Relaxed structures: AgS2

In AgS2, one Ag atom in 10 was replaced by Cu, Cd or Hg. All runs used one cell of 30 atoms, in which the atoms and the lattice relaxed.

Cu substituting for Ag in AgS2 (Fmmm), 1 in 10, relaxed in r2SCAN+D3(BJ):
{"group": "Fmm2", "cell": {"a": 12.715, "b": 18.392, "c": 10.504}, "sites": [["Ag", "4a", 0, 0, 0.6433], ["Ag", "8c", 0, 0.1005, 0.8648], ["Ag", "8c", 0, 0.1007, 0.1353], ["Ag", "8c", 0, 0.198, 0.3614], ["Ag", "8c", 0, 0.1994, 0.6325], ["Cu", "4a", 0, 0, 0.3838], ["S", "8d", 0.1341, 0, 0.1012], ["S", "8d", 0.1355, 0, 0.9087], ["S", "16e", 0.1267, 0.0918, 0.4021], ["S", "16e", 0.1355, 0.2007, 0.094], ["S", "16e", 0.1356, 0.2012, 0.9012], ["S", "16e", 0.1358, 0.0996, 0.594]]}

Cu substituting for Ag in AgS2 (Fmmm), 1 in 10, relaxed in rVV10:
{"group": "Fmm2", "cell": {"a": 12.65, "b": 18.818, "c": 10.755}, "sites": [["Ag", "4a", 0, 0, 0.1449], ["Ag", "8c", 0, 0.1006, 0.3643], ["Ag", "8c", 0, 0.1011, 0.6354], ["Ag", "8c", 0, 0.1978, 0.8607], ["Ag", "8c", 0, 0.1995, 0.1323], ["Cu", "4a", 0, 0, 0.8851], ["S", "8d", 0.1369, 0, 0.6008], ["S", "8d", 0.1387, 0, 0.41], ["S", "16e", 0.1297, 0.0916, 0.9035], ["S", "16e", 0.1388, 0.0994, 0.0938], ["S", "16e", 0.1388, 0.2013, 0.4012], ["S", "16e", 0.139, 0.201, 0.5923]]}

Cd substituting for Ag in AgS2 (Fmmm), 1 in 10, relaxed in r2SCAN+D3(BJ):
{"group": "Fmm2", "cell": {"a": 12.762, "b": 18.545, "c": 10.514}, "sites": [["Ag", "4a", 0, 0, 0.137], ["Ag", "8c", 0, 0.0995, 0.3649], ["Ag", "8c", 0, 0.1007, 0.6334], ["Ag", "8c", 0, 0.1998, 0.864], ["Ag", "8c", 0, 0.2004, 0.1353], ["Cd", "4a", 0, 0, 0.8581], ["S", "8d", 0.135, 0, 0.4064], ["S", "8d", 0.1361, 0, 0.5995], ["S", "16e", 0.1346, 0.2, 0.4017], ["S", "16e", 0.1351, 0.1001, 0.0989], ["S", "16e", 0.1354, 0.2002, 0.5942], ["S", "16e", 0.1376, 0.1018, 0.9047]]}

Cd substituting for Ag in AgS2 (Fmmm), 1 in 10, relaxed in rVV10:
{"group": "Fmm2", "cell": {"a": 12.705, "b": 18.971, "c": 10.769}, "sites": [["Ag", "4a", 0, 0, 0.6373], ["Ag", "8c", 0, 0.0997, 0.8645], ["Ag", "8c", 0, 0.1005, 0.1338], ["Ag", "8c", 0, 0.1998, 0.3637], ["Ag", "8c", 0, 0.2004, 0.6358], ["Cd", "4a", 0, 0, 0.3573], ["S", "8d", 0.1379, 0, 0.906], ["S", "8d", 0.1394, 0, 0.0973], ["S", "16e", 0.1377, 0.1999, 0.9031], ["S", "16e", 0.1381, 0.1002, 0.5981], ["S", "16e", 0.1384, 0.2, 0.094], ["S", "16e", 0.1406, 0.1017, 0.4056]]}

Hg substituting for Ag in AgS2 (Fmmm), 1 in 10, relaxed in r2SCAN+D3(BJ):
{"group": "Fmm2", "cell": {"a": 12.76, "b": 18.548, "c": 10.551}, "sites": [["Ag", "4a", 0, 0, 0.3625], ["Ag", "8c", 0, 0.0994, 0.8684], ["Ag", "8c", 0, 0.1002, 0.1366], ["Ag", "8c", 0, 0.2005, 0.3638], ["Ag", "8c", 0, 0.2007, 0.6346], ["Hg", "4a", 0, 0, 0.6404], ["S", "8d", 0.1352, 0, 0.1008], ["S", "8d", 0.1365, 0, 0.9087], ["S", "16e", 0.1348, 0.1997, 0.9026], ["S", "16e", 0.1354, 0.1995, 0.0946], ["S", "16e", 0.1358, 0.1009, 0.4013], ["S", "16e", 0.1379, 0.1025, 0.5944]]}

Hg substituting for Ag in AgS2 (Fmmm), 1 in 10, relaxed in rVV10:
{"group": "Fmm2", "cell": {"a": 12.68, "b": 18.998, "c": 10.813}, "sites": [["Ag", "4a", 0, 0, 0.3646], ["Ag", "8c", 0, 0.0992, 0.8683], ["Ag", "8c", 0, 0.1002, 0.1372], ["Ag", "8c", 0, 0.2007, 0.3624], ["Ag", "8c", 0, 0.2009, 0.634], ["Hg", "4a", 0, 0, 0.6453], ["S", "8d", 0.1383, 0, 0.1017], ["S", "8d", 0.1398, 0, 0.9116], ["S", "16e", 0.1379, 0.1993, 0.9026], ["S", "16e", 0.1388, 0.1992, 0.0927], ["S", "16e", 0.1389, 0.101, 0.4018], ["S", "16e", 0.1416, 0.1034, 0.5929]]}
